Relaxed structures: Ir2RhCo4Ni

One point defect at a time was put into Ir2RhCo4Ni: Rh-on-Ni antisite; Ir vacancy (next to 8 Co and 4 Rh); Rh-on-Ir antisite (next to 8 Co and 4 Ni). The perfect cell has 32 atoms. Its lattice was held, and the atoms relaxed.

A neutral Rh-on-Ni antisite in Ir2RhCo4Ni (P4/mmm), 32-atom cell, spin-polarized, relaxed in PBEsol:
{"group": "I4/mmm", "cell": {"a": 7.276, "c": 14.073}, "sites": [["Co", "16n", 0, 0.2498, 0.3766], ["Co", "16n", 0, 0.2525, 0.124], ["Ir", "4d", 0, 0.5, 0.25], ["Ir", "4e", 0, 0, 0.2496], ["Ir", "8h", 0.2468, 0.2468, 0.5], ["Ni", "2b", 0, 0, 0.5], ["Ni", "4c", 0, 0.5, 0], ["Rh", "2a", 0, 0, 0], ["Rh", "8f", 0.25, 0.25, 0.25]]}

A neutral Rh-on-Ni antisite in Ir2RhCo4Ni (P4/mmm), 32-atom cell, spin-polarized, relaxed in r2SCAN (doubtful):
{"group": "I4/mmm", "cell": {"a": 7.45, "c": 14.286}, "sites": [["Co", "16n", 0, 0.2493, 0.3768], ["Co", "16n", 0, 0.2544, 0.1228], ["Ir", "4d", 0, 0.5, 0.25], ["Ir", "4e", 0, 0, 0.2488], ["Ir", "8h", 0.245, 0.245, 0.5], ["Ni", "2b", 0, 0, 0.5], ["Ni", "4c", 0, 0.5, 0], ["Rh", "2a", 0, 0, 0], ["Rh", "8f", 0.25, 0.25, 0.25]]}

A neutral Ir vacancy (next to 8 Co and 4 Rh) in Ir2RhCo4Ni (P4/mmm), 32-atom cell, spin-polarized, relaxed in PBEsol:
{"group": "I4/mmm", "cell": {"a": 7.276, "c": 14.073}, "sites": [["Co", "16n", 0, 0.2471, 0.1261], ["Co", "16n", 0, 0.25, 0.3731], ["Ir", "2b", 0, 0, 0.5], ["Ir", "4c", 0, 0.5, 0], ["Ir", "8f", 0.25, 0.25, 0.25], ["Ni", "4d", 0, 0.5, 0.25], ["Ni", "4e", 0, 0, 0.2491], ["Rh", "8h", 0.2435, 0.2435, 0]]}

A neutral Ir vacancy (next to 8 Co and 4 Rh) in Ir2RhCo4Ni (P4/mmm), 32-atom cell, spin-polarized, relaxed in r2SCAN (doubtful):
{"group": "I4/mmm", "cell": {"a": 7.45, "c": 14.286}, "sites": [["Co", "16n", 0, 0.2429, 0.1266], ["Co", "16n", 0, 0.2509, 0.3731], ["Ir", "2b", 0, 0, 0.5], ["Ir", "4c", 0, 0.5, 0], ["Ir", "8f", 0.25, 0.25, 0.25], ["Ni", "4d", 0, 0.5, 0.25], ["Ni", "4e", 0, 0, 0.2511], ["Rh", "8h", 0.2429, 0.2429, 0]]}

A neutral Rh-on-Ir antisite (next to 8 Co and 4 Ni) in Ir2RhCo4Ni (P4/mmm), 32-atom cell, spin-polarized, relaxed in PBEsol:
{"group": "I4/mmm", "cell": {"a": 7.276, "c": 14.073}, "sites": [["Co", "16n", 0, 0.2495, 0.3767], ["Co", "16n", 0, 0.2511, 0.1232], ["Ir", "2b", 0, 0, 0.5], ["Ir", "4c", 0, 0.5, 0], ["Ir", "8f", 0.25, 0.25, 0.25], ["Ni", "8h", 0.2495, 0.2495, 0.5], ["Rh", "2a", 0, 0, 0], ["Rh", "4d", 0, 0.5, 0.25], ["Rh", "4e", 0, 0, 0.2491]]}

A neutral Rh-on-Ir antisite (next to 8 Co and 4 Ni) in Ir2RhCo4Ni (P4/mmm), 32-atom cell, spin-polarized, relaxed in r2SCAN (doubtful):
{"group": "I4/mmm", "cell": {"a": 7.45, "c": 14.286}, "sites": [["Co", "16n", 0, 0.2498, 0.1225], ["Co", "16n", 0, 0.25, 0.3778], ["Ir", "2a", 0, 0, 0], ["Ir", "4c", 0, 0.5, 0], ["Ir", "8f", 0.25, 0.25, 0.25], ["Ni", "8h", 0.2498, 0.2498, 0], ["Rh", "2b", 0, 0, 0.5], ["Rh", "4d", 0, 0.5, 0.25], ["Rh", "4e", 0, 0, 0.2507]]}
